Crystal record: K3HfZr2Te6 (Cm)

K3HfZr2Te6 was modelled from KZrTe2 (R3m) by replacing 33.3% of the Zr by Hf in an ordered pattern.

How was it computed?
Structure relaxed by r2SCAN in our DFT code. Relaxed separately: the hybrid HSE06 (our DFT code) and PBEsol (our DFT code).

Computing times, on virtual CPUs of a shared Intel Xeon server
Method | k-points | One run
r2SCAN (our DFT code) | 6×6×4 | 4 min on 2 CPUs
PBEsol (our DFT code) | 6×6×4 | 2.7 min on 2 CPUs
mTASK (VASP) | 6×6×4 | not given
r2SCAN+SOC (our DFT code) | 6×6×4 | 5.3 min on 6 CPUs
HSE06 (our DFT code) | 6×6×4 | 5.5 min on 16 CPUs
One run is the wall time to compute the 12-atom cell from scratch, at fixed geometry with those k-points, plus any analysis of its bands, orbitals and charges, which differs between methods.

HSE06 tends to make a metal's bands too wide and its moments too large, so a GGA is often nearer to measurement. The density of states is a broadened average over interpolated bands, and can be 20% or more from the value at the Fermi level itself.

What does the calculation predict?
Property | Method and value
Formation energy (eV/atom) | r2SCAN gives −1.124, HSE06 gives −1.077, PBEsol gives −0.947
Volume per atom (Å³) | r2SCAN gives 31.52, HSE06 gives 31.16, PBEsol gives 30.07
Bulk modulus (GPa) | PBEsol gives 38
Density of states within 0.4 eV of E_F (states/eV per atom) | r2SCAN gives 0.52, HSE06 gives 0.43, PBEsol gives 0.48
Shear modulus (GPa) | PBEsol gives 21
Debye temperature from elasticity (K) | PBEsol gives 204

It has no band gap in r2SCAN, and the states at the Fermi level are mainly Zr d. It has none in HSE06 either.

What is known of its stability?
At 0 K, r2SCAN finds no imaginary vibration at the zone centre.

Where are the atoms?
{"space_group": "Cm (No. 8)", "abc_angstrom": [7.191, 12.454, 8.779], "angles": [90, 105.85, 90], "sites": [["K", "4b", 0.3323, 0.3325, 0.9993], ["K", "2a", 0.3358, 0, 0.0022], ["Hf", "2a", 0.1654, 0, 0.4954], ["Zr", "4b", 0.1648, 0.3335, 0.495], ["Te", "2a", 0.7685, 0, 0.2926], ["Te", "4b", 0.262, 0.1649, 0.2927], ["Te", "4b", 0.068, 0.1647, 0.6987], ["Te", "2a", 0.5626, 0, 0.6989]]}